Computed properties of P4SeS (P-1)

This crystal was modelled from P2Se (C2/m) by replacing 50% of the Se by S in an ordered pattern.

We optimised the atoms and lattice with plane-wave r2SCAN+D3(BJ), keeping the symmetry. For comparison we relaxed it with the hybrid HSE06+D3(BJ) and rVV10.

Computing times, on virtual CPUs of a shared AMD EPYC server
Method | k-points | One run
r2SCAN+D3(BJ) | 6×6×4 | 2.3 min on 1 CPU
rVV10 | 6×6×4 | 84 s on 1 CPU
r2SCAN+D4+SOC | 6×6×4 | 1.7 min on 4 CPUs
HSE06+D3(BJ) | 3×3×2 | 58 s on 1 CPU
One run is the wall time to compute the 12-atom cell from scratch, at fixed geometry with those k-points, plus any analysis of its bands, orbitals and charges, which differs between methods. Semilocal runs correct the energies, forces and stresses of HSE06+D3(BJ) for a coarse k-mesh, and a single run's time leaves them out.

The formation energy's elemental references include orthorhombic P and the S8 molecule. HSE06+D3(BJ): In tests on layered crystals, this functional made a layer's own lattice about 1% too small, and put the layers about 3% too close. The HSE06+D3(BJ) k-mesh is coarse, which can put its gap about 0.05 eV off.

Band gap (eV): r2SCAN+D3(BJ) gives 0.56, HSE06+D3(BJ) gives 0.64, rVV10 gives 0.23
Formation energy (eV/atom): r2SCAN+D3(BJ) gives −0.029, HSE06+D3(BJ) gives −0.020, rVV10 gives −0.028
Volume per atom (Å³): r2SCAN+D3(BJ) gives 22.84, HSE06+D3(BJ) gives 21.03, rVV10 gives 23.43
Bulk modulus (GPa): rVV10 gives 24

In r2SCAN+D3(BJ) the gap is direct in this ordered cell; the valence edge is mainly P p and Se p.

At 0 K, r2SCAN+D3(BJ) finds no imaginary vibration at the zone centre.

The crystal is triclinic (P-1). Its primitive cell in extended XYZ format, in Å:
12
Lattice="-5.4604 1.6157 -0.2039 0.0064 6.4823 0.0035 -0.7518 -1.6255 -7.7703" pbc="T T T"
P -1.095 4.895 -6.189
P -1.104 1.586 -6.183
P -5.111 1.578 -1.782
P -5.102 4.887 -1.788
P -1.152 4.87 -3.945
P -1.137 1.609 -3.93
P -5.054 1.603 -4.026
P -5.069 4.863 -4.041
S -2.517 -0.001 -6.487
S -3.688 6.474 -1.484
Se -2.662 3.244 -6.513
Se -3.544 3.229 -1.458